Relaxed structures: LiBGeO4

In LiBGeO4, every O atom was replaced by S or Se. Each began in the structure of LiBGeO4, and the atoms and the lattice relaxed within its symmetry.

LiBGeO4 (I-4), relaxed in r2SCAN+D3(BJ) (VASP):
{"group": "I-4", "cell": {"a": 4.495, "c": 6.901}, "sites": [["B", "2d", 0, 0.5, 0.75], ["Ge", "2a", 0, 0, 0], ["Li", "2b", 0, 0, 0.5], ["O", "8g", 0.1744, 0.7111, 0.8673]]}

LiBGeO4 (I-4), relaxed in LDA (SIESTA):
{"group": "I-4", "cell": {"a": 4.46, "c": 6.828}, "sites": [["B", "2d", 0, 0.5, 0.75], ["Ge", "2a", 0, 0, 0], ["Li", "2b", 0, 0, 0.5], ["O", "8g", 0.179, 0.7114, 0.8662]]}

LiBGeS4 (I-4), relaxed in r2SCAN+D3(BJ) (VASP):
{"group": "I-4", "cell": {"a": 5.51, "c": 8.624}, "sites": [["B", "2d", 0, 0.5, 0.75], ["Ge", "2a", 0, 0, 0], ["Li", "2b", 0, 0, 0.5], ["S", "8g", 0.2032, 0.7286, 0.858]]}

LiBGeS4 (I-4), relaxed in LDA (SIESTA):
{"group": "I-4", "cell": {"a": 5.447, "c": 8.651}, "sites": [["B", "2d", 0, 0.5, 0.75], ["Ge", "2a", 0, 0, 0], ["Li", "2b", 0, 0, 0.5], ["S", "8g", 0.2114, 0.7308, 0.8541]]}

LiBGeSe4 (I-4), relaxed in r2SCAN+D3(BJ) (VASP):
{"group": "I-4", "cell": {"a": 5.789, "c": 9.223}, "sites": [["B", "2d", 0, 0.5, 0.75], ["Ge", "2a", 0, 0, 0], ["Li", "2b", 0, 0, 0.5], ["Se", "8g", 0.2109, 0.7329, 0.8557]]}

LiBGeSe4 (I-4), relaxed in LDA (SIESTA):
{"group": "I-4", "cell": {"a": 5.71, "c": 9.397}, "sites": [["B", "2d", 0, 0.5, 0.75], ["Ge", "2a", 0, 0, 0], ["Li", "2b", 0, 0, 0.5], ["Se", "8g", 0.2198, 0.7343, 0.8524]]}
